Relaxed structures: Cu2ZnSnSe4

In Cu2ZnSnSe4, every Zn atom was replaced by Mg, Cd or Hg. Each began in the structure of Cu2ZnSnSe4, and the atoms and the lattice relaxed within its symmetry.

Cu2MgSnSe4 (I-42m), relaxed in r2SCAN:
{"group": "I-42m", "cell": {"a": 5.799, "c": 11.424}, "sites": [["Cu", "4d", 0, 0.5, 0.25], ["Mg", "2a", 0, 0, 0], ["Se", "8i", 0.2495, 0.2495, 0.3627], ["Sn", "2b", 0, 0, 0.5]]}

Cu2CdSnSe4 (I-42m), held on the lattice of Cu2ZnSnSe4, relaxed in r2SCAN:
{"group": "I-42m", "cell": {"a": 5.69, "c": 11.419}, "sites": [["Cd", "2a", 0, 0, 0], ["Cu", "4d", 0, 0.5, 0.25], ["Se", "8i", 0.2452, 0.2452, 0.3593], ["Sn", "2b", 0, 0, 0.5]]}

Cu2CdSnSe4 (I-42m), held on the lattice of Cu2ZnSnSe4, relaxed in PBEsol:
{"group": "I-42m", "cell": {"a": 5.661, "c": 11.308}, "sites": [["Cd", "2a", 0, 0, 0], ["Cu", "4d", 0, 0.5, 0.25], ["Se", "8i", 0.247, 0.247, 0.3577], ["Sn", "2b", 0, 0, 0.5]]}
